Computed properties of CrNi5P (P4/mmm)

This crystal was modelled from CrPd5P (P4/mmm) by replacing Pd by Ni.

Method
PBEsol: plane-wave DFT (VASP), gave the structure
MACE-MPA-0: machine-learned potential, relaxed for itself

Computing times, on virtual CPUs of a shared AMD EPYC server
Method | k-points | One run
PBEsol (VASP) | 10×10×6 | not given
OFR2 (VASP) | 10×10×6 | not given
r2SCAN (GPAW) | 10×10×6 | 18 min on 8 CPUs
MACE-MPA-0 | n/a | under 1 s on 1 CPU
PBEsol+DMFT (w2dynamics) | 12×12×8 | not given
One run is the wall time to compute the 7-atom cell from scratch, at fixed geometry with those k-points, plus any analysis of its bands, orbitals and charges, which differs between methods. DMFT's k-points and times are for primitive cells, which can have fewer atoms, and one run covers its bands and all the iterations of its loop.

In a related crystal, the magnetocrystalline anisotropy (positive for an easy axis) still moved with levels on about a quarter more k-points along each axis than its usual fine mesh. The formation energy's elemental references include orthorhombic P. The anisotropy is the energy with the spins across an axis, as a mean over such directions, less that with them along it. Here that axis is the crystal's main axis of symmetry. It is the spin-orbit part alone, with no dipolar or shape energy, for a perfectly ordered crystal at 0 K, from the magnetic force theorem on a finer k-mesh than the one listed (in the first method, 18×18×11). In tests on 17 metals, PBEsol gave the measured sign for 16, but came within a factor of two for only 10. Bulk CrNi5P was computed with parallel spins. At its relaxed geometry under PBEsol, the lower of two antiparallel starts ends about 45 meV per magnetic atom higher, and no other order was tried.

Structure
Tetragonal, P4/mmm (No. 123), with a = 3.560 Å, c = 6.147 Å
P 1d (1/2, 1/2, 1/2)
Cr 1a (0, 0, 0)
Ni 1c (1/2, 1/2, 0), 4i (0, 1/2, 0.286)

Properties
Property | Method and value
Formation energy (eV/atom) | PBEsol gives −0.239, MACE-MPA-0 gives −0.193
Spin moment per atom (μB) | PBEsol gives 0.43
Volume per atom (Å³) | PBEsol gives 11.13, MACE-MPA-0 gives 11.57
Magnetocrystalline anisotropy (positive for an easy axis), in meV/atom | PBEsol gives 0.036

It has no band gap in PBEsol, and the states at the Fermi level are mainly Ni d and Cr d. Dynamical mean-field theory (PBEsol+DMFT in w2dynamics; U = 4.5 eV and J = 0.7 eV on Cr d; U = 8.5 eV and J = 0.93 eV on Ni d; a static U of 2 eV on P p) describes the paramagnet at 600 K. Such results depend on U and J, and some true Mott insulators stay metals. The paramagnet is a bad metal, in which d electrons of Cr scatter too strongly to form quasiparticles, so it has no mass enhancement. It has unscreened d moments of up to 3.1 μB.

Stability
At 0 K, MACE-MPA-0 finds no imaginary vibration in a supercell of 56 atoms.